Relaxed structures: In2GaPAs2

In In2GaPAs2, one In atom in 12 (site 3 of 4) was replaced by Al, Sn or Pb. All runs used one cell of 36 atoms, in which the atoms and the lattice relaxed.

In2GaPAs2 (P3m1), relaxed in r2SCAN+rVV10:
{"group": "P3m1", "cell": {"a": 4.149, "c": 20.407}, "sites": [["As", "1a", 0, 0, 0.0054], ["As", "1b", "1/3", "2/3", 0.8296], ["As", "1c", "2/3", "1/3", 0.1808], ["As", "1c", "2/3", "1/3", 0.6529], ["Ga", "1a", 0, 0, 0.6158], ["Ga", "1c", "2/3", "1/3", 0.3002], ["In", "1a", 0, 0, 0.1335], ["In", "1b", "1/3", "2/3", 0.4585], ["In", "1b", "1/3", "2/3", 0.9577], ["In", "1c", "2/3", "1/3", 0.7818], ["P", "1a", 0, 0, 0.5006], ["P", "1b", "1/3", "2/3", 0.3332]]}

In2GaPAs2 (P3m1), relaxed in r2SCAN50:
{"group": "P3m1", "cell": {"a": 4.12, "c": 20.272}, "sites": [["As", "1a", 0, 0, 0.005], ["As", "1b", "1/3", "2/3", 0.1799], ["As", "1b", "1/3", "2/3", 0.6537], ["As", "1c", "2/3", "1/3", 0.8297], ["Ga", "1a", 0, 0, 0.6162], ["Ga", "1b", "1/3", "2/3", 0.2997], ["In", "1a", 0, 0, 0.1331], ["In", "1b", "1/3", "2/3", 0.7824], ["In", "1c", "2/3", "1/3", 0.4586], ["In", "1c", "2/3", "1/3", 0.9578], ["P", "1a", 0, 0, 0.5005], ["P", "1c", "2/3", "1/3", 0.3334]]}

In2GaPAs2 (P3m1), relaxed in HSE06:
{"group": "P3m1", "cell": {"a": 4.167, "c": 20.508}, "sites": [["As", "1a", 0, 0, 0.9949], ["As", "1b", "1/3", "2/3", 0.1704], ["As", "1c", "2/3", "1/3", 0.3466], ["As", "1c", "2/3", "1/3", 0.8197], ["Ga", "1a", 0, 0, 0.3842], ["Ga", "1c", "2/3", "1/3", 0.7], ["In", "1a", 0, 0, 0.8667], ["In", "1b", "1/3", "2/3", 0.0422], ["In", "1b", "1/3", "2/3", 0.5414], ["In", "1c", "2/3", "1/3", 0.2178], ["P", "1a", 0, 0, 0.4997], ["P", "1b", "1/3", "2/3", 0.6663]]}

Al substituting for In (site 3 of 4) in In2GaPAs2 (P3m1), 1 in 12, relaxed in r2SCAN:
{"group": "P31m", "cell": {"a": 7.181, "c": 20.404}, "sites": [["Al", "1a", 0, 0, 0.4585], ["As", "1a", 0, 0, 0.8286], ["As", "2b", "1/3", "2/3", 0.8293], ["As", "3c", 0, 0.3319, 0.1825], ["As", "3c", 0, 0.3359, 0.6513], ["As", "3c", 0, 0.6667, 0.006], ["Ga", "3c", 0, 0.3316, 0.3024], ["Ga", "3c", 0, 0.6705, 0.6134], ["In", "1a", 0, 0, 0.9574], ["In", "2b", "1/3", "2/3", 0.4588], ["In", "2b", "1/3", "2/3", 0.9578], ["In", "3c", 0, 0.3343, 0.7806], ["In", "3c", 0, 0.6658, 0.1346], ["P", "1a", 0, 0, 0.3405], ["P", "2b", "1/3", "2/3", 0.3339], ["P", "3c", 0, 0.6838, 0.4976]]}

Al substituting for In (site 3 of 4) in In2GaPAs2 (P3m1), 1 in 12, relaxed in PBEsol:
{"group": "P31m", "cell": {"a": 7.159, "c": 20.369}, "sites": [["Al", "1a", 0, 0, 0.4582], ["As", "1a", 0, 0, 0.8284], ["As", "2b", "1/3", "2/3", 0.8292], ["As", "3c", 0, 0.332, 0.1832], ["As", "3c", 0, 0.3359, 0.6509], ["As", "3c", 0, 0.6668, 0.0063], ["Ga", "3c", 0, 0.3315, 0.3036], ["Ga", "3c", 0, 0.6704, 0.6131], ["In", "1a", 0, 0, 0.957], ["In", "2b", "1/3", "2/3", 0.4586], ["In", "2b", "1/3", "2/3", 0.9575], ["In", "3c", 0, 0.3343, 0.7798], ["In", "3c", 0, 0.6658, 0.1349], ["P", "1a", 0, 0, 0.3403], ["P", "2b", "1/3", "2/3", 0.3339], ["P", "3c", 0, 0.6831, 0.4973]]}

Al substituting for In (site 3 of 4) in In2GaPAs2 (P3m1), 1 in 12, relaxed in r2SCAN+rVV10:
{"group": "P31m", "cell": {"a": 7.152, "c": 20.334}, "sites": [["Al", "1a", 0, 0, 0.4584], ["As", "1a", 0, 0, 0.8286], ["As", "2b", "1/3", "2/3", 0.8294], ["As", "3c", 0, 0.3319, 0.1826], ["As", "3c", 0, 0.3359, 0.6513], ["As", "3c", 0, 0.6667, 0.0061], ["Ga", "3c", 0, 0.3316, 0.3024], ["Ga", "3c", 0, 0.6704, 0.6135], ["In", "1a", 0, 0, 0.9573], ["In", "2b", "1/3", "2/3", 0.4588], ["In", "2b", "1/3", "2/3", 0.9578], ["In", "3c", 0, 0.3343, 0.7805], ["In", "3c", 0, 0.6657, 0.1345], ["P", "1a", 0, 0, 0.3404], ["P", "2b", "1/3", "2/3", 0.3338], ["P", "3c", 0, 0.6837, 0.4976]]}

Al substituting for In (site 3 of 4) in In2GaPAs2 (P3m1), 1 in 12, relaxed in r2SCAN50:
{"group": "P31m", "cell": {"a": 7.107, "c": 20.197}, "sites": [["Al", "1a", 0, 0, 0.4584], ["As", "1a", 0, 0, 0.8288], ["As", "2b", "1/3", "2/3", 0.8294], ["As", "3c", 0, 0.332, 0.1817], ["As", "3c", 0, 0.3356, 0.6521], ["As", "3c", 0, 0.6667, 0.0056], ["Ga", "3c", 0, 0.3318, 0.3019], ["Ga", "3c", 0, 0.6702, 0.614], ["In", "1a", 0, 0, 0.9575], ["In", "2b", "1/3", "2/3", 0.4589], ["In", "2b", "1/3", "2/3", 0.9578], ["In", "3c", 0, 0.3342, 0.7812], ["In", "3c", 0, 0.6659, 0.1341], ["P", "1a", 0, 0, 0.3399], ["P", "2b", "1/3", "2/3", 0.334], ["P", "3c", 0, 0.6827, 0.4977]]}

Al substituting for In (site 3 of 4) in In2GaPAs2 (P3m1), 1 in 12, relaxed in HSE06:
{"group": "P31m", "cell": {"a": 7.186, "c": 20.422}, "sites": [["Al", "1a", 0, 0, 0.4584], ["As", "1a", 0, 0, 0.8286], ["As", "2b", "1/3", "2/3", 0.8293], ["As", "3c", 0, 0.332, 0.1821], ["As", "3c", 0, 0.3358, 0.6517], ["As", "3c", 0, 0.6667, 0.0058], ["Ga", "3c", 0, 0.3316, 0.3023], ["Ga", "3c", 0, 0.6705, 0.6135], ["In", "1a", 0, 0, 0.9575], ["In", "2b", "1/3", "2/3", 0.4588], ["In", "2b", "1/3", "2/3", 0.9579], ["In", "3c", 0, 0.3342, 0.7809], ["In", "3c", 0, 0.6658, 0.1344], ["P", "1a", 0, 0, 0.3405], ["P", "2b", "1/3", "2/3", 0.3341], ["P", "3c", 0, 0.6835, 0.4974]]}

Sn substituting for In (site 3 of 4) in In2GaPAs2 (P3m1), 1 in 12, relaxed in r2SCAN:
{"group": "P31m", "cell": {"a": 7.257, "c": 20.435}, "sites": [["As", "1a", 0, 0, 0.8293], ["As", "2b", "1/3", "2/3", 0.8292], ["As", "3c", 0, 0.3324, 0.1807], ["As", "3c", 0, 0.3338, 0.6524], ["As", "3c", 0, 0.6663, 0.0051], ["Ga", "3c", 0, 0.3364, 0.3003], ["Ga", "3c", 0, 0.6681, 0.6177], ["In", "1a", 0, 0, 0.9582], ["In", "2b", "1/3", "2/3", 0.4572], ["In", "2b", "1/3", "2/3", 0.958], ["In", "3c", 0, 0.3331, 0.7822], ["In", "3c", 0, 0.6658, 0.1338], ["P", "1a", 0, 0, 0.3323], ["P", "2b", "1/3", "2/3", 0.3324], ["P", "3c", 0, 0.6657, 0.5006], ["Sn", "1a", 0, 0, 0.4584]]}

Sn substituting for In (site 3 of 4) in In2GaPAs2 (P3m1), 1 in 12, relaxed in PBEsol:
{"group": "P31m", "cell": {"a": 7.231, "c": 20.361}, "sites": [["As", "1a", 0, 0, 0.8293], ["As", "2b", "1/3", "2/3", 0.8292], ["As", "3c", 0, 0.3323, 0.1808], ["As", "3c", 0, 0.334, 0.6522], ["As", "3c", 0, 0.6663, 0.0052], ["Ga", "3c", 0, 0.3365, 0.3008], ["Ga", "3c", 0, 0.6684, 0.6177], ["In", "1a", 0, 0, 0.9582], ["In", "2b", "1/3", "2/3", 0.457], ["In", "2b", "1/3", "2/3", 0.9579], ["In", "3c", 0, 0.3332, 0.782], ["In", "3c", 0, 0.6657, 0.1338], ["P", "1a", 0, 0, 0.3319], ["P", "2b", "1/3", "2/3", 0.3324], ["P", "3c", 0, 0.6657, 0.5006], ["Sn", "1a", 0, 0, 0.458]]}

Sn substituting for In (site 3 of 4) in In2GaPAs2 (P3m1), 1 in 12, relaxed in r2SCAN+rVV10:
{"group": "P31m", "cell": {"a": 7.228, "c": 20.348}, "sites": [["As", "1a", 0, 0, 0.8293], ["As", "2b", "1/3", "2/3", 0.8291], ["As", "3c", 0, 0.3322, 0.1808], ["As", "3c", 0, 0.3339, 0.6522], ["As", "3c", 0, 0.6663, 0.0052], ["Ga", "3c", 0, 0.3364, 0.3006], ["Ga", "3c", 0, 0.6681, 0.6177], ["In", "1a", 0, 0, 0.9582], ["In", "2b", "1/3", "2/3", 0.4571], ["In", "2b", "1/3", "2/3", 0.9579], ["In", "3c", 0, 0.3331, 0.782], ["In", "3c", 0, 0.6657, 0.1338], ["P", "1a", 0, 0, 0.3322], ["P", "2b", "1/3", "2/3", 0.3323], ["P", "3c", 0, 0.6656, 0.5006], ["Sn", "1a", 0, 0, 0.4584]]}

Sn substituting for In (site 3 of 4) in In2GaPAs2 (P3m1), 1 in 12, relaxed in HSE06:
{"group": "P31m", "cell": {"a": 7.248, "c": 20.515}, "sites": [["As", "1a", 0, 0, 0.8294], ["As", "2b", "1/3", "2/3", 0.8295], ["As", "3c", 0, 0.3323, 0.1803], ["As", "3c", 0, 0.334, 0.6531], ["As", "3c", 0, 0.6667, 0.005], ["Ga", "3c", 0, 0.3366, 0.3001], ["Ga", "3c", 0, 0.6683, 0.6173], ["In", "1a", 0, 0, 0.958], ["In", "2b", "1/3", "2/3", 0.4568], ["In", "2b", "1/3", "2/3", 0.9581], ["In", "3c", 0, 0.3333, 0.7826], ["In", "3c", 0, 0.6658, 0.1334], ["P", "1a", 0, 0, 0.3333], ["P", "2b", "1/3", "2/3", 0.3328], ["P", "3c", 0, 0.667, 0.5005], ["Sn", "1a", 0, 0, 0.458]]}

Pb substituting for In (site 3 of 4) in In2GaPAs2 (P3m1), 1 in 12, relaxed in r2SCAN (doubtful):
{"group": "P31m", "cell": {"a": 7.267, "c": 20.501}, "sites": [["As", "1a", 0, 0, 0.8302], ["As", "2b", "1/3", "2/3", 0.8294], ["As", "3c", 0, 0.3319, 0.6536], ["As", "3c", 0, 0.3334, 0.1796], ["As", "3c", 0, 0.6664, 0.0048], ["Ga", "3c", 0, 0.3359, 0.2991], ["Ga", "3c", 0, 0.6649, 0.6183], ["In", "1a", 0, 0, 0.9584], ["In", "2b", "1/3", "2/3", 0.457], ["In", "2b", "1/3", "2/3", 0.9579], ["In", "3c", 0, 0.3325, 0.7829], ["In", "3c", 0, 0.6666, 0.1331], ["P", "1a", 0, 0, 0.3279], ["P", "2b", "1/3", "2/3", 0.3321], ["P", "3c", 0, 0.6529, 0.5025], ["Pb", "1a", 0, 0, 0.4589]]}

Pb substituting for In (site 3 of 4) in In2GaPAs2 (P3m1), 1 in 12, relaxed in PBEsol:
{"group": "P31m", "cell": {"a": 7.244, "c": 20.401}, "sites": [["As", "1a", 0, 0, 0.8299], ["As", "2b", "1/3", "2/3", 0.8293], ["As", "3c", 0, 0.3322, 0.6532], ["As", "3c", 0, 0.333, 0.1799], ["As", "3c", 0, 0.6663, 0.0048], ["Ga", "3c", 0, 0.3362, 0.2998], ["Ga", "3c", 0, 0.6653, 0.6186], ["In", "1a", 0, 0, 0.9583], ["In", "2b", "1/3", "2/3", 0.4569], ["In", "2b", "1/3", "2/3", 0.9578], ["In", "3c", 0, 0.3327, 0.7826], ["In", "3c", 0, 0.6663, 0.1332], ["P", "1a", 0, 0, 0.3281], ["P", "2b", "1/3", "2/3", 0.3321], ["P", "3c", 0, 0.6541, 0.5022], ["Pb", "1a", 0, 0, 0.4588]]}

Pb substituting for In (site 3 of 4) in In2GaPAs2 (P3m1), 1 in 12, relaxed in r2SCAN+rVV10:
{"group": "P31m", "cell": {"a": 7.236, "c": 20.422}, "sites": [["As", "1a", 0, 0, 0.8303], ["As", "2b", "1/3", "2/3", 0.8294], ["As", "3c", 0, 0.3318, 0.6536], ["As", "3c", 0, 0.3333, 0.1797], ["As", "3c", 0, 0.6663, 0.0049], ["Ga", "3c", 0, 0.3359, 0.2993], ["Ga", "3c", 0, 0.6649, 0.6183], ["In", "1a", 0, 0, 0.9585], ["In", "2b", "1/3", "2/3", 0.4569], ["In", "2b", "1/3", "2/3", 0.9578], ["In", "3c", 0, 0.3324, 0.7828], ["In", "3c", 0, 0.6666, 0.1331], ["P", "1a", 0, 0, 0.3279], ["P", "2b", "1/3", "2/3", 0.332], ["P", "3c", 0, 0.6528, 0.5024], ["Pb", "1a", 0, 0, 0.4589]]}

Pb substituting for In (site 3 of 4) in In2GaPAs2 (P3m1), 1 in 12, relaxed in HSE06:
{"group": "P31m", "cell": {"a": 7.262, "c": 20.549}, "sites": [["As", "1a", 0, 0, 0.8302], ["As", "2b", "1/3", "2/3", 0.8297], ["As", "3c", 0, 0.332, 0.6542], ["As", "3c", 0, 0.3338, 0.179], ["As", "3c", 0, 0.6666, 0.0046], ["Ga", "3c", 0, 0.3358, 0.2986], ["Ga", "3c", 0, 0.6648, 0.6184], ["In", "1a", 0, 0, 0.9582], ["In", "2b", "1/3", "2/3", 0.4573], ["In", "2b", "1/3", "2/3", 0.9579], ["In", "3c", 0, 0.3326, 0.7832], ["In", "3c", 0, 0.6669, 0.1326], ["P", "1a", 0, 0, 0.3282], ["P", "2b", "1/3", "2/3", 0.3325], ["P", "3c", 0, 0.6533, 0.5026], ["Pb", "1a", 0, 0, 0.4588]]}
